Relaxed structures: LaFe2C2

Films of LaFe2C2 with (010) faces were cut to different thicknesses. Each has the bulk's composition, and bare surfaces. Indices refer to the conventional cell of the ordered crystal (Fddd). The in-plane lattice was held at the bulk's, and all atoms relaxed.

LaFe2C2 (Fddd), relaxed in PBEsol (VASP):
{"group": "Fddd", "origin": 2, "cell": {"a": 5.832, "b": 8.528, "c": 9.354}, "sites": [["C", "16f", 0.125, 0.3015, 0.125], ["Fe", "16g", 0.125, 0.125, 0.2561], ["La", "8b", 0.125, 0.125, 0.625]]}

The (010) surface of LaFe2C2 (Fddd), 4.3 Å film, relaxed in r2SCAN (VASP):
10
Lattice="5.5472 0.0148 0 -2.4287 4.9873 0 0 0 16.3848" pbc="T T F"
La 0 0 6.754
C 2.774 0.007 6.942
Fe 2.659 1.744 7.35
Fe 0.46 3.258 7.35
C -1.214 2.494 7.663
C 1.559 2.501 8.722
Fe -0.115 1.737 9.035
Fe 3.233 3.266 9.035
C 0 0 9.443
La 2.774 0.007 9.631

The (010) surface of LaFe2C2 (Fddd), 4.3 Å film, relaxed in PBEsol (VASP):
10
Lattice="5.5115 0 0 -2.4262 4.9487 0 0 0 16.3848" pbc="T T F"
La 0 0 6.767
C 2.756 0 6.931
Fe 2.621 1.726 7.351
Fe 0.464 3.223 7.351
C -1.213 2.474 7.642
C 1.543 2.474 8.742
Fe -0.134 1.726 9.034
Fe 3.22 3.223 9.034
C 0 0 9.453
La 2.756 0 9.617

The (010) surface of LaFe2C2 (Fddd), 6.4 Å film, relaxed in r2SCAN (VASP):
15
Lattice="5.5472 0.0148 0 -2.4287 4.9873 0 0 0 18.5167" pbc="T T F"
C 2.774 0.007 6.697
La 0 0 6.771
Fe 2.701 1.781 7.262
Fe 0.418 3.222 7.262
C -1.214 2.494 7.76
C 1.559 2.501 8.633
La 2.774 0.007 9.258
Fe -0.138 1.823 9.258
Fe 3.257 3.179 9.258
C 0 0 9.884
C -1.214 2.494 10.757
Fe 4.398 0.722 11.255
Fe -1.279 4.28 11.255
La 1.559 2.501 11.746
C 2.774 0.007 11.82

The (010) surface of LaFe2C2 (Fddd), 6.4 Å film, relaxed in PBEsol (VASP):
15
Lattice="5.5115 0 0 -2.4262 4.9487 0 0 0 18.5167" pbc="T T F"
C 2.756 0 6.702
La 0 0 6.832
Fe 2.671 1.759 7.265
Fe 0.414 3.189 7.265
C -1.213 2.474 7.767
C 1.543 2.474 8.64
La 2.756 0 9.258
Fe -0.147 1.81 9.258
Fe 3.233 3.139 9.258
C 0 0 9.877
C -1.213 2.474 10.749
Fe 4.373 0.698 11.252
Fe -1.288 4.25 11.252
La 1.543 2.474 11.685
C 2.756 0 11.815

The (010) surface of LaFe2C2 (Fddd), 8.5 Å film, relaxed in r2SCAN (VASP):
20
Lattice="5.5472 0.0148 0 -2.4287 4.9873 0 0 0 20.6486" pbc="T T F"
C 2.774 0.007 6.733
La 0 0 6.783
Fe 2.714 1.774 7.262
Fe 0.404 3.229 7.262
C -1.214 2.494 7.737
C 1.559 2.501 8.565
Fe -0.178 1.791 9.244
Fe 3.297 3.211 9.244
La 2.774 0.007 9.308
C 0 0 9.869
C -1.214 2.494 10.78
La 1.559 2.501 11.34
Fe 4.511 0.717 11.404
Fe -1.393 4.285 11.404
C 2.774 0.007 12.083
C 0 0 12.912
Fe 1.619 0.735 13.386
Fe 1.5 4.267 13.386
La -1.214 2.494 13.865
C 1.559 2.501 13.916

The (010) surface of LaFe2C2 (Fddd), 8.5 Å film, relaxed in PBEsol (VASP):
20
Lattice="5.5115 0 0 -2.4262 4.9487 0 0 0 20.6486" pbc="T T F"
C 2.756 0 6.742
La 0 0 6.847
Fe 2.684 1.755 7.27
Fe 0.401 3.194 7.27
C -1.213 2.474 7.754
C 1.543 2.474 8.58
La 2.756 0 9.313
Fe -0.183 1.782 9.253
Fe 3.268 3.167 9.253
C 0 0 9.869
C -1.213 2.474 10.779
La 1.543 2.474 11.335
Fe 4.481 0.693 11.396
Fe -1.396 4.256 11.396
C 2.756 0 12.068
C 0 0 12.895
Fe 1.614 0.719 13.379
Fe 1.471 4.23 13.379
La -1.213 2.474 13.801
C 1.543 2.474 13.906
